MgAgInSe3 (Cm)

The starting structure is a calculated one, made by putting other elements into a structure from the Materials Project or the Crystallography Open Database and relaxing it with the learned potential PET-OMat.

We optimised the atoms and lattice with plane-wave HSE06 in our DFT code, keeping the symmetry. We then ran PBEsol+SOC (VASP) on the result. For comparison we relaxed it with r2SCAN (our DFT code).

Computing times, on virtual CPUs of a shared AMD EPYC server
Method | k-points | One run
HSE06 (our DFT code) | 10×7×10 | 1.9 min on 16 CPUs
HSE06 (VASP) | 4×3×4 | not given
r2SCAN (our DFT code) | 10×7×10 | 5.8 min on 1 CPU
PBEsol+SOC (VASP) | 10×7×10 | not given
revTPSS (VASP) | 10×7×10 | not given
TASK (VASP) | 10×7×10 | not given
PBE0 (our DFT code) | 5×4×5 | 2 min on 2 CPUs
One run is the wall time to compute the 6-atom cell from scratch, at fixed geometry with those k-points, plus any analysis of its bands, orbitals and charges, which differs between methods. Semilocal runs correct the energies, forces and stresses of HSE06 (VASP) for a coarse k-mesh, and a single run's time leaves them out.

Method | Band gap (eV) | Formation energy (eV/atom) | Volume per atom (Å³) | Harmonic-mean electron mass (m_e)
HSE06 | 1.19 | −0.823 | 27.67 | n/a
r2SCAN | 0.67 | −0.829 | 27.50 | 0.131
PBEsol+SOC | 0.17 | n/a | n/a | n/a

In HSE06 the gap is nearly direct; the valence edge is mainly Se p and Ag d; the conduction edge is mainly Se s and In s. PBE0 typically makes a semiconductor's gap 0.5 eV too wide. The hybrid PBE0 in our DFT code disagrees on the band gap, giving 1.82 eV.

At 0 K, the machine-learned potential MACE-MPA-0 finds no imaginary vibration in a supercell of 24 atoms.

The crystal is monoclinic (Cm). Its primitive cell in fractional coordinates:
a, b, c = 4.256, 6.094, 7.409 Å; α, β, γ = 114.45°, 106.69°, 90°
Mg 0.6621 0.6634 0.3242
Se 0.8264 0.0854 0.6527
Se 0.5004 0.7433 0.0009
Se 0.1682 0.4315 0.3365
Ag 0.999 0.0011 0.9979
In 0.3329 0.35 0.6658

Mg has 4 Se at 2.54 to 2.62 Å; In has 4 Se at 2.54 to 2.65 Å; Ag has 4 Se at 2.65 to 2.71 Å.